Relaxed structures: NaSmTe2

Films of NaSmTe2 with (11-20) faces were cut to different thicknesses. Each has the bulk's composition, and bare surfaces. The in-plane lattice was held at the bulk's, and all atoms relaxed.

The (11-20) surface of NaSmTe2 (R-3m), 4.5 Å film, spin-polarized, relaxed in PBEsol:
8
Lattice="7.7559 -0.0001 0 -2.6042 7.3358 0 0 0 15.2471" pbc="T T F"
Te 1.45 1.809 6.315
Te 3.702 5.527 6.315
Sm 3.878 0 6.879
Na -1.302 3.668 6.879
Na 0 0 8.368
Sm 2.576 3.668 8.368
Te 5.004 1.859 8.932
Te 0.148 5.477 8.932

The (11-20) surface of NaSmTe2 (R-3m), 4.5 Å film, spin-polarized, relaxed in r2SCAN:
8
Lattice="7.867 -0.0072 0 -2.6482 7.4597 0 0 0 15.2471" pbc="T T F"
Te 1.46 1.805 6.304
Te 3.759 5.647 6.304
Sm 3.933 -0.004 6.929
Na -1.324 3.73 6.877
Sm 2.609 3.726 8.318
Na 0 0 8.371
Te 5.083 1.917 8.943
Te 0.136 5.535 8.943

The (11-20) surface of NaSmTe2 (R-3m), 9.0 Å film, spin-polarized, relaxed in PBEsol:
16
Lattice="7.7559 -0.0001 0 -2.6042 7.3358 0 0 0 19.7413" pbc="T T F"
Te 1.496 1.887 6.342
Te 3.656 5.449 6.342
Sm 3.878 0 6.762
Na -1.302 3.668 6.753
Na 0 0 8.525
Sm 2.576 3.668 8.616
Te 5.113 1.816 8.833
Te 0.039 5.52 8.833
Te 1.341 1.852 10.909
Te 3.811 5.484 10.909
Sm 3.878 0 11.125
Na -1.302 3.668 11.217
Na 0 0 12.988
Sm 2.576 3.668 12.98
Te 4.958 1.781 13.399
Te 0.194 5.555 13.399
